Relaxed structures: Zr2VC

In Zr2VC, every V atom was replaced by Nb, Ta or W. Each began in the structure of Zr2VC, and the atoms and the lattice relaxed within its symmetry.

Zr2NbC (P63/mmc), held on the lattice of Zr2VC, relaxed in PBEsol (VASP):
{"group": "P6_3/mmc", "cell": {"a": 3.208, "c": 14.303}, "sites": [["C", "2a", 0, 0, 0], ["Nb", "2d", "1/3", "2/3", 0.75], ["Zr", "4f", "1/3", "2/3", 0.0903]]}
